Cd3Zn2S2Se3 (Cm)

The starting structure is that of CdSe (F-43m), with 2/5 of the Se replaced by S and 2/5 of the Cd replaced by Zn in one ordered arrangement.

PBE: plane-wave DFT (Quantum ESPRESSO), gave the structure
PET-OMAD-S: machine-learned potential, relaxed for itself

Computing times, on virtual CPUs of a shared server
Method | k-points | One run
PBE (Quantum ESPRESSO) | 6×5×6 | 9 min on 8 CPUs
PET-OMAD-S | n/a | under 1 s on 1 CPU
One run is the wall time to compute the 10-atom cell from scratch, at fixed geometry with those k-points, plus any analysis of its bands, orbitals and charges, which differs between methods.

The formation energy's elemental references include the S8 molecule.

{"space_group": "Cm (No. 8)", "abc_angstrom": [21.554, 4.163, 5.932], "angles": [90, 105.75, 90], "sites": [["S", "2a", 0.3085, 0, 0.5443], ["S", "2a", 0.4981, 0, 0.7284], ["Zn", "2a", 0.4027, 0, 0.4124], ["Zn", "2a", 0.5925, 0, 0.599], ["Se", "2a", 0.099, 0, 0.3734], ["Se", "2a", 0.6934, 0, 0.9264], ["Se", "2a", 0.9004, 0, 0.1759], ["Cd", "2a", 0.0001, 0, 0.9878], ["Cd", "2a", 0.2037, 0, 0.2122], ["Cd", "2a", 0.8015, 0, 0.7902]]}

Property | PBE | PET-OMAD-S
Band gap (eV) | 0.83 | n/a
Formation energy (eV/atom) | −0.664 | −0.640
Volume per atom (Å³) | 25.61 | 24.29
Bulk modulus (GPa) | n/a | 59

In PBE the gap is direct; the valence edge is mainly Se p.

At 0 K, PET-OMAD-S finds no imaginary vibration in a supercell of 80 atoms.